Relaxed structures from a DFT study of H on O's site in ZrO2 (Pca21)

They can include metastable forms and reference structures, such as a clean host or a free molecule. Learned potentials proposed many of the starting structures, and made any amorphous part.

A periodic cell (HO63Zr32, net moment 1 μB), relaxed in DD-RSH-CAM:
96
Lattice="10.5722 0 0 5.2861 -10.1442 0 5.2861 0 -10.1948" pbc="T T T"
Zr 16.028 -8.947 -10.175
Zr 13.35 -6.276 -10.172
Zr 18.683 -6.261 -10.16
Zr 10.72 -3.897 -10.155
Zr 16.015 -3.883 -10.174
Zr 8.098 -1.198 -10.162
Zr 13.375 -1.209 -10.176
O 14.709 -10.002 -8.895
O 19.996 -9.983 -8.915
O 12.057 -5.204 -8.9
O 17.318 -5.231 -8.901
O 9.344 -4.893 -8.925
O 14.687 -4.932 -8.902
O 12.059 -0.15 -8.907
O 6.757 -0.047 -8.922
H 11.31 -7.889 -8.537
O 16.592 -7.912 -8.404
O 8.706 -7.328 -8.407
O 13.888 -7.309 -8.394
O 6.036 -2.819 -8.424
O 11.307 -2.843 -8.407
O 8.657 -2.204 -8.389
O 13.958 -2.222 -8.409
Zr 13.118 -8.991 -7.587
Zr 18.344 -8.95 -7.623
Zr 10.418 -6.298 -7.564
Zr 15.699 -6.262 -7.623
Zr 7.779 -3.889 -7.634
Zr 13.058 -3.88 -7.62
Zr 5.131 -1.19 -7.628
Zr 10.435 -1.206 -7.615
O 9.118 -9.983 -6.358
O 6.466 -5.227 -6.361
O 9.118 -4.917 -6.359
O 14.408 -4.913 -6.357
O 6.499 -0.181 -6.361
O 11.754 -0.146 -6.358
O 14.404 -9.998 -6.349
O 11.792 -5.206 -6.332
O 7.196 -7.916 -5.856
O 12.464 -7.893 -5.908
O 15.115 -7.31 -5.872
O 12.48 -2.826 -5.862
O 4.56 -2.22 -5.865
O 7.204 -2.863 -5.849
O 9.843 -2.227 -5.847
O 9.822 -7.255 -5.709
Zr 10.734 -8.947 -5.099
Zr 16.029 -8.946 -5.069
Zr 8.091 -6.262 -5.057
Zr 13.374 -6.252 -5.085
Zr 5.451 -3.873 -5.08
Zr 10.737 -3.89 -5.076
Zr 8.086 -1.214 -5.066
Zr 13.381 -1.192 -5.073
O 9.396 -9.984 -3.806
O 14.687 -10 -3.814
O 6.738 -5.218 -3.8
O 12.037 -5.227 -3.798
O 9.388 -4.905 -3.794
O 14.675 -4.917 -3.817
O 12.043 -0.152 -3.814
O 6.756 -0.141 -3.816
O 6.022 -7.922 -3.31
O 11.309 -7.913 -3.306
O 8.638 -7.277 -3.251
O 13.951 -7.307 -3.338
O 6.02 -2.836 -3.311
O 11.311 -2.85 -3.313
O 3.378 -2.228 -3.31
O 8.657 -2.23 -3.299
Zr 7.777 -8.953 -2.528
Zr 13.045 -8.936 -2.533
Zr 5.118 -6.264 -2.541
Zr 10.404 -6.268 -2.522
Zr 7.763 -3.885 -2.516
Zr 13.052 -3.88 -2.522
Zr 5.123 -1.192 -2.524
Zr 10.408 -1.213 -2.549
O 9.1 -9.997 -1.251
O 14.397 -9.996 -1.266
O 6.452 -5.236 -1.251
O 11.742 -5.22 -1.255
O 3.819 -4.936 -1.273
O 1.171 -0.176 -1.279
O 6.463 -0.153 -1.262
O 9.094 -4.923 -1.248
O 12.481 -7.918 -0.755
O 4.534 -7.327 -0.809
O 1.912 -2.845 -0.755
O 7.189 -2.846 -0.757
O 4.544 -2.232 -0.753
O 9.837 -2.231 -0.767
O 7.17 -7.94 -0.748
O 9.83 -7.303 -0.742
Zr 5.417 -8.991 -0.072
